Relaxed structures: Ti4NbCo5

Hydrostatic pressure was applied to Ti4NbCo5. The atoms and the lattice relaxed at each pressure.

Ti4NbCo5 (P4/mmm), spin-polarized, relaxed in r2SCAN:
{"group": "P4/mmm", "cell": {"a": 3.006, "c": 15.053}, "sites": [["Co", "1d", 0.5, 0.5, 0.5], ["Co", "2h", 0.5, 0.5, 0.1076], ["Co", "2h", 0.5, 0.5, 0.3026], ["Nb", "1a", 0, 0, 0], ["Ti", "2g", 0, 0, 0.2026], ["Ti", "2g", 0, 0, 0.4009]]}

Ti4NbCo5 (P4/mmm), spin-polarized, relaxed in r2SCAN+rVV10:
{"group": "P4/mmm", "cell": {"a": 2.997, "c": 15.005}, "sites": [["Co", "1d", 0.5, 0.5, 0.5], ["Co", "2h", 0.5, 0.5, 0.1077], ["Co", "2h", 0.5, 0.5, 0.3026], ["Nb", "1a", 0, 0, 0], ["Ti", "2g", 0, 0, 0.2027], ["Ti", "2g", 0, 0, 0.4009]]}

Ti4NbCo5 (P4/mmm), at 1.5 GPa, spin-polarized, relaxed in r2SCAN:
{"group": "P4/mmm", "cell": {"a": 2.997, "c": 15.008}, "sites": [["Co", "1d", 0.5, 0.5, 0.5], ["Co", "2h", 0.5, 0.5, 0.1078], ["Co", "2h", 0.5, 0.5, 0.3027], ["Nb", "1a", 0, 0, 0], ["Ti", "2g", 0, 0, 0.2027], ["Ti", "2g", 0, 0, 0.4009]]}

Ti4NbCo5 (P4/mmm), at 1.5 GPa, spin-polarized, relaxed in PBEsol:
{"group": "P4/mmm", "cell": {"a": 2.88, "c": 15.36}, "sites": [["Co", "1d", 0.5, 0.5, 0.5], ["Co", "2h", 0.5, 0.5, 0.1182], ["Co", "2h", 0.5, 0.5, 0.3039], ["Nb", "1a", 0, 0, 0], ["Ti", "2g", 0, 0, 0.206], ["Ti", "2g", 0, 0, 0.4026]]}

Ti4NbCo5 (P4/mmm), at 3 GPa, spin-polarized, relaxed in r2SCAN:
{"group": "P4/mmm", "cell": {"a": 2.988, "c": 14.965}, "sites": [["Co", "1d", 0.5, 0.5, 0.5], ["Co", "2h", 0.5, 0.5, 0.1079], ["Co", "2h", 0.5, 0.5, 0.3027], ["Nb", "1a", 0, 0, 0], ["Ti", "2g", 0, 0, 0.2028], ["Ti", "2g", 0, 0, 0.4009]]}

Ti4NbCo5 (P4/mmm), at 3 GPa, spin-polarized, relaxed in PBEsol:
{"group": "P4/mmm", "cell": {"a": 2.872, "c": 15.331}, "sites": [["Co", "1d", 0.5, 0.5, 0.5], ["Co", "2h", 0.5, 0.5, 0.1181], ["Co", "2h", 0.5, 0.5, 0.3038], ["Nb", "1a", 0, 0, 0], ["Ti", "2g", 0, 0, 0.2061], ["Ti", "2g", 0, 0, 0.4026]]}

Ti4NbCo5 (P4/mmm), at 4.5 GPa, spin-polarized, relaxed in r2SCAN:
{"group": "P4/mmm", "cell": {"a": 2.979, "c": 14.932}, "sites": [["Co", "1d", 0.5, 0.5, 0.5], ["Co", "2h", 0.5, 0.5, 0.108], ["Co", "2h", 0.5, 0.5, 0.3028], ["Nb", "1a", 0, 0, 0], ["Ti", "2g", 0, 0, 0.203], ["Ti", "2g", 0, 0, 0.401]]}

Ti4NbCo5 (P4/mmm), at 4.5 GPa, spin-polarized, relaxed in PBEsol:
{"group": "P4/mmm", "cell": {"a": 2.864, "c": 15.303}, "sites": [["Co", "1d", 0.5, 0.5, 0.5], ["Co", "2h", 0.5, 0.5, 0.1181], ["Co", "2h", 0.5, 0.5, 0.3038], ["Nb", "1a", 0, 0, 0], ["Ti", "2g", 0, 0, 0.2061], ["Ti", "2g", 0, 0, 0.4026]]}

Ti4NbCo5 (P4/mmm), at 4.5 GPa, spin-polarized, relaxed in r2SCAN+rVV10:
{"group": "P4/mmm", "cell": {"a": 2.972, "c": 14.883}, "sites": [["Co", "1d", 0.5, 0.5, 0.5], ["Co", "2h", 0.5, 0.5, 0.1081], ["Co", "2h", 0.5, 0.5, 0.3028], ["Nb", "1a", 0, 0, 0], ["Ti", "2g", 0, 0, 0.203], ["Ti", "2g", 0, 0, 0.401]]}
